Crystal record: HgSnSiO (R3m)

This crystal was built from HgSnCO (R3m; itself made from InP by substitution) by replacing C by Si.

Method
We optimised the atoms and lattice with plane-wave r2SCAN in our DFT code, keeping the symmetry. For comparison we relaxed it with PBE (our DFT code) and the machine-learned potential SevenNet-l3i5.

Computing times, on virtual CPUs of a shared Intel Xeon (Granite Rapids) server
Method | k-points | One run
r2SCAN (our DFT code) | 11×11×11 | 3.9 min on 1 CPU
r2SCAN (VASP) | 11×11×11 | not given
PBE (our DFT code) | 11×11×11 | 3.1 min on 1 CPU
r2SCAN+D3(BJ) (VASP) | 11×11×11 | not given
HSEsol (our DFT code) | 6×6×6 | 4.4 min on 1 CPU
SevenNet-l3i5 | n/a | under 1 s on 1 CPU
One run is the wall time to compute the 4-atom cell from scratch, at fixed geometry with those k-points, plus any analysis of its bands, orbitals and charges, which differs between methods.

A machine-learned potential finds that this structure, once disturbed, distorts and gains at least 36 meV per atom. The density of states is a broadened average over interpolated bands, and can be 20% or more from the value at the Fermi level itself.

Properties
Property | r2SCAN | PBE | SevenNet-l3i5
Formation energy (eV/atom) | −0.163 | −0.144 | −0.121
Volume per atom (Å³) | 23.09 | 24.01 | 23.87
Bulk modulus (GPa) | n/a | n/a | 51
Density of states at E_F (states/eV per atom) | 0.12 | 0.14 | n/a
Highest phonon at Γ (cm⁻¹) | n/a | 521 | 547

It has no band gap in r2SCAN.

Stability
At 0 K, PBE finds it unstable, with imaginary vibration at the zone centre (down to 47i cm⁻¹).

Structure
data_HgSnSiO
_symmetry_space_group_name_H-M 'R3m'
_symmetry_Int_Tables_number 160
_cell_length_a 4.111
_cell_length_b 4.111
_cell_length_c 18.925
_cell_angle_alpha 90
_cell_angle_beta 90
_cell_angle_gamma 120
loop_
_atom_site_label
_atom_site_fract_x
_atom_site_fract_y
_atom_site_fract_z
Si1 0 0 0.3721
O1 0 0 0.8854
Sn1 0 0 0.9912
Hg1 0 0 0.5014